Relaxed structures: LaTaN2O

Films of LaTaN2O were cut with (010) or (110) faces. Each has the bulk's composition, and bare surfaces. Indices refer to the conventional cell of the ordered crystal (Pmc21). The in-plane lattice was held at the bulk's, and all atoms relaxed.

LaTaN2O (Pmc21), relaxed in HSE06:
{"group": "Pmc2_1", "cell": {"a": 4.071, "b": 5.667, "c": 5.742}, "sites": [["La", "2a", 0, 0.2497, 0.0025], ["N", "2a", 0, 0.2181, 0.4486], ["N", "2b", 0.5, 0.4594, 0.7526], ["O", "2b", 0.5, 0.0595, 0.142], ["Ta", "2b", 0.5, 0.2583, 0.4846]]}

LaTaN2O (Pmc21), relaxed in r2SCAN+D3(BJ):
{"group": "Pmc2_1", "cell": {"a": 4.078, "b": 5.665, "c": 5.712}, "sites": [["La", "2a", 0, 0.249, 0.9967], ["N", "2a", 0, 0.218, 0.4515], ["N", "2b", 0.5, 0.4577, 0.7554], ["O", "2b", 0.5, 0.06, 0.1438], ["Ta", "2b", 0.5, 0.2585, 0.4829]]}

The (010) surface of LaTaN2O (Pmc21), 11.3 Å film, relaxed in HSE06:
20
Lattice="5.7335 0 0 0 4.0723 0 0 0 23.796" pbc="T T F"
N 4.023 2.036 6.782
N 0.399 0 7.529
La 2.901 0 7.607
Ta 5.641 2.036 7.612
O 2.012 2.036 8.781
O 4.998 2.036 9.417
N 3.253 0 10.328
Ta 2.971 2.036 10.49
La 0.061 0 10.555
N 1.49 2.036 11.689
N 4.356 2.036 12.107
La 2.927 0 13.241
Ta 0.105 2.036 13.306
N 0.386 0 13.467
O 2.131 2.036 14.379
O 4.879 2.036 15.015
La 0.034 0 16.189
Ta 2.774 2.036 16.184
N 3.266 0 16.267
N 1.156 2.036 17.014

The (010) surface of LaTaN2O (Pmc21), 11.3 Å film, relaxed in PBEsol:
20
Lattice="5.6975 0 0 0 4.0699 0 0 0 23.796" pbc="T T F"
N 3.99 2.035 6.815
N 0.385 0 7.576
La 2.904 0 7.618
Ta 5.624 2.035 7.659
O 1.993 2.035 8.771
O 4.972 2.035 9.457
N 3.226 0 10.324
Ta 2.954 2.035 10.489
La 0.075 0 10.569
N 1.45 2.035 11.68
N 4.299 2.035 12.116
La 2.924 0 13.227
Ta 0.105 2.035 13.307
N 0.378 0 13.472
O 2.123 2.035 14.339
O 4.842 2.035 15.025
Ta 2.775 2.035 16.137
La 0.056 0 16.178
N 3.234 0 16.22
N 1.141 2.035 16.981

The (010) surface of LaTaN2O (Pmc21), 11.3 Å film, relaxed in r2SCAN:
20
Lattice="5.7411 0 0 0 4.0855 0 0 0 23.796" pbc="T T F"
N 4.028 2.043 6.766
N 0.392 0 7.526
La 2.912 0 7.593
Ta 5.652 2.043 7.604
O 2.008 2.043 8.778
O 5 2.043 9.405
N 3.253 0 10.326
La 0.079 0 10.54
Ta 2.977 2.043 10.492
N 1.484 2.043 11.685
N 4.354 2.043 12.111
La 2.949 0 13.256
Ta 0.106 2.043 13.304
N 0.383 0 13.469
O 2.129 2.043 14.39
O 4.878 2.043 15.018
La 0.042 0 16.203
Ta 2.781 2.043 16.192
N 3.263 0 16.27
N 1.158 2.043 17.03

The (010) surface of LaTaN2O (Pmc21), 11.3 Å film, relaxed in r2SCAN+D3(BJ):
20
Lattice="5.713 0 0 0 4.0785 0 0 0 23.796" pbc="T T F"
N 4.007 2.039 6.77
N 0.389 0 7.536
La 2.905 0 7.599
Ta 5.629 2.039 7.614
O 1.991 2.039 8.781
O 4.971 2.039 9.412
N 3.232 0 10.329
La 0.089 0 10.544
Ta 2.965 2.039 10.493
N 1.47 2.039 11.684
N 4.327 2.039 12.112
La 2.945 0 13.252
Ta 0.108 2.039 13.303
N 0.376 0 13.467
O 2.114 2.039 14.384
O 4.847 2.039 15.015
La 0.049 0 16.197
Ta 2.773 2.039 16.182
N 3.246 0 16.26
N 1.151 2.039 17.026

The (110) surface of LaTaN2O (Pmc21), 9.9 Å film, relaxed in HSE06:
30
Lattice="5.7335 0 0 0 6.9783 0 0 0 22.6166" pbc="T T F"
N 5.612 3.619 6.072
La 5.511 1.634 7.075
N 3.107 1.546 7.415
Ta 0.205 4.813 7.405
O 2.001 5.503 7.625
O 4.68 6.18 7.881
Ta 2.872 0.127 8.621
N 0.119 3.561 8.85
La 2.848 3.438 8.948
N 1.292 0.883 9.542
N 4.179 1.202 9.911
N 3.094 5.585 10.352
Ta 0.01 2.116 10.529
La 5.583 5.867 10.62
O 1.942 3.126 11.126
O 4.809 3.666 11.49
La 2.716 0.924 11.997
Ta 2.877 4.676 12.087
N 0.227 1.206 12.264
N 1.313 5.589 12.706
N 4.159 5.909 13.075
La 5.715 3.354 13.668
N 2.985 3.23 13.767
Ta 0.005 6.665 13.995
O 1.814 0.611 14.736
O 4.868 1.289 14.992
Ta 3.072 1.979 15.212
N 0.24 5.246 15.201
La 2.644 5.158 15.542
N 2.745 3.173 16.544

The (110) surface of LaTaN2O (Pmc21), 9.9 Å film, relaxed in PBEsol:
30
Lattice="5.6975 0 0 0 6.9569 0 0 0 22.6166" pbc="T T F"
N 5.573 3.571 6.106
La 5.487 1.598 7.129
N 3.098 1.548 7.445
Ta 0.214 4.791 7.424
O 2.021 5.457 7.61
O 4.654 6.165 7.892
Ta 2.843 0.097 8.643
N 0.117 3.545 8.877
La 2.848 3.419 8.95
N 1.251 0.862 9.537
N 4.132 1.196 9.922
N 3.068 5.572 10.333
Ta 0.008 2.12 10.53
La 5.551 5.852 10.606
O 1.921 3.101 11.121
O 4.77 3.67 11.495
La 2.702 0.919 12.01
Ta 2.857 4.651 12.087
N 0.22 1.199 12.284
N 1.283 5.575 12.695
N 4.099 5.909 13.079
N 2.965 3.226 13.74
La 5.697 3.352 13.666
Ta 5.692 6.673 13.974
O 1.806 0.606 14.725
O 4.869 1.314 15.007
Ta 3.063 1.98 15.192
N 0.25 5.223 15.172
La 2.638 5.173 15.488
N 2.724 3.2 16.51

The (110) surface of LaTaN2O (Pmc21), 9.9 Å film, relaxed in r2SCAN:
30
Lattice="5.7411 0 0 0 6.9986 0 0 0 22.6166" pbc="T T F"
N 5.622 3.628 6.067
La 5.531 1.631 7.054
N 3.11 1.557 7.402
Ta 0.206 4.83 7.404
O 2.001 5.532 7.613
O 4.679 6.193 7.879
Ta 2.873 0.136 8.617
N 0.117 3.577 8.85
La 2.872 3.463 8.939
N 1.281 0.883 9.527
N 4.175 1.213 9.906
N 3.094 5.604 10.353
Ta 0.011 2.121 10.523
La 5.602 5.875 10.609
O 1.938 3.138 11.125
O 4.808 3.673 11.492
La 2.731 0.937 12.008
Ta 2.882 4.69 12.094
N 0.223 1.208 12.264
N 1.304 5.599 12.711
N 4.152 5.928 13.089
La 0.002 3.348 13.677
N 2.987 3.234 13.767
Ta 0.003 6.676 13.999
O 1.808 0.618 14.737
O 4.872 1.28 15.004
Ta 3.076 1.982 15.213
N 0.239 5.255 15.214
La 2.661 5.181 15.562
N 2.752 3.184 16.55

The (110) surface of LaTaN2O (Pmc21), 9.9 Å film, relaxed in r2SCAN+D3(BJ):
30
Lattice="5.713 0 0 0 6.9807 0 0 0 22.6166" pbc="T T F"
N 5.592 3.619 6.07
La 5.518 1.624 7.061
N 3.08 1.558 7.399
Ta 0.208 4.82 7.405
O 2.004 5.514 7.606
O 4.66 6.188 7.884
Ta 2.859 0.139 8.616
La 2.87 3.459 8.942
N 0.117 3.574 8.854
N 1.261 0.875 9.523
N 4.144 1.219 9.904
N 3.068 5.595 10.355
Ta 0.014 2.119 10.523
La 5.586 5.862 10.609
O 1.921 3.126 11.124
O 4.777 3.668 11.492
La 2.729 0.932 12.008
Ta 2.87 4.675 12.093
N 0.211 1.199 12.261
N 1.287 5.575 12.713
N 4.118 5.919 13.094
La 0.013 3.335 13.675
N 2.973 3.22 13.763
Ta 0.003 6.655 14
O 1.804 0.606 14.732
O 4.861 1.28 15.011
Ta 3.065 1.974 15.212
N 0.224 5.236 15.218
La 2.662 5.17 15.556
N 2.736 3.175 16.546
